Crystal record: Cs4HBr3 (Cmmm)

The starting structure is a calculated one from the Alexandria database (agm003559565).

How was it computed?
HSE06: hybrid DFT (our DFT code), gave the structure
r2SCAN: meta-GGA DFT (our DFT code), relaxed for itself
SevenNet-0: machine-learned potential, relaxed for itself
PBEsol: plane-wave DFT (our DFT code), relaxed for itself

Computing times, on virtual CPUs of a shared AMD EPYC server
Method | k-points | One run
HSE06 (our DFT code) | 3×3×5 | 40 s on 2 CPUs
HSE06 (VASP) | 2×2×3 | not given
PBEsol (our DFT code) | 3×3×5 | 24 s on 1 CPU
r2SCAN (our DFT code) | 3×3×5 | 35 s on 1 CPU
MS2 (VASP) | 3×3×5 | not given
r2SCAN+SOC (VASP) | 3×3×5 | not given
DD-RSH-CAM (VASP) | 2×2×3 | not given
SevenNet-0 | n/a | under 1 s on 1 CPU
One run is the wall time to compute the 8-atom cell from scratch, at fixed geometry with those k-points, plus any analysis of its bands, orbitals and charges, which differs between methods. One run of DD-RSH-CAM (VASP) leaves out the run for its permittivity. Semilocal runs correct the energies, forces and stresses of HSE06 (VASP) for a coarse k-mesh, and a single run's time leaves them out.

The formation energy's elemental references include the Br2 molecule.

Where are the atoms?
The crystal is orthorhombic (Cmmm). Its primitive cell in JSON:
{"lattice_angstrom": [[5.0895, -7.18, 0.0], [5.0895, 7.18, 0.0], [0.0, 0.0, 5.0809]], "species": ["H", "Br", "Br", "Br", "Cs", "Cs", "Cs", "Cs"], "fractional": [[0.5, 0.5, 0.5], [0.0, 0.0, 0.5], [0.0, 0.5, 0.0], [0.5, 0.0, 0.0], [0.2651, 0.2651, 0.0], [0.7349, 0.7349, 0.0], [0.7399, 0.2601, 0.5], [0.2601, 0.7399, 0.5]]}

What does the calculation predict?
Formation energy (eV/atom): HSE06 gives −1.503, r2SCAN gives −1.633, SevenNet-0 gives −1.461, PBEsol gives −1.459
Bulk modulus (GPa): SevenNet-0 gives 12, PBEsol gives 11
Shear modulus (GPa): SevenNet-0 gives 6, PBEsol gives 6

What is known of its stability?
At 0 K, PBEsol finds no imaginary vibration at the zone centre, though SevenNet-0 finds a vibration that is very soft or unstable.